Orthorhombic Ba2ScTaO6 from first principles

The starting structure is that of PbTiO3 (P4mm), with Ti replaced by equal parts of Sc and Ta and Pb replaced by Ba in one ordered arrangement.

GPAW relaxed the cell in PBE, with GPAW's PBE PAW data sets, plane waves to 800 eV, Gaussian smearing of 0.02 eV. That geometry also served for r2SCAN+rVV10 (VASP). A copy was also relaxed with the machine-learned potential MACE-MPA-0.

Computing times, on virtual CPUs of a shared server
Method | k-points | One run
PBE (GPAW) | 7×3×7 | 2.7 min on 4 CPUs
r2SCAN+rVV10 (VASP) | 7×3×7 | not given
MACE-MPA-0 | n/a | under 1 s on 1 CPU
One run is the wall time to compute the 10-atom cell from scratch, at fixed geometry with those k-points, plus any analysis of its bands, orbitals and charges, which differs between methods.

data_Ba2ScTaO6
_symmetry_space_group_name_H-M 'Pmm2'
_symmetry_Int_Tables_number 25
_cell_length_a 4.13
_cell_length_b 8.393
_cell_length_c 4.154
_cell_angle_alpha 90
_cell_angle_beta 90
_cell_angle_gamma 90
loop_
_atom_site_label
_atom_site_fract_x
_atom_site_fract_y
_atom_site_fract_z
O1 0.5 0.2662 0.4698
O2 0 0 0.4618
O3 0.5 0 0.9631
O4 0 0.5 0.4649
O5 0.5 0.5 0.9708
Sc1 0.5 0 0.462
Ba1 0 0.2289 0.957
Ta1 0.5 0.5 0.4433

Sc has 6 O at 2.06 to 2.23 Å; Ta has 6 O at 1.96 to 2.19 Å.

At 0 K, MACE-MPA-0 finds it unstable, with imaginary vibration at the zone centre (down to 91i cm⁻¹).

Method | Band gap (eV) | Formation energy (eV/atom) | Volume per atom (Å³)
PBE | 1.32 | −3.112 | 14.40
MACE-MPA-0 | n/a | −3.275 | 14.54
r2SCAN+rVV10 | 1.63 | n/a | n/a

In PBE the gap is indirect; the valence edge is mainly O p; the conduction edge is mainly Ta d.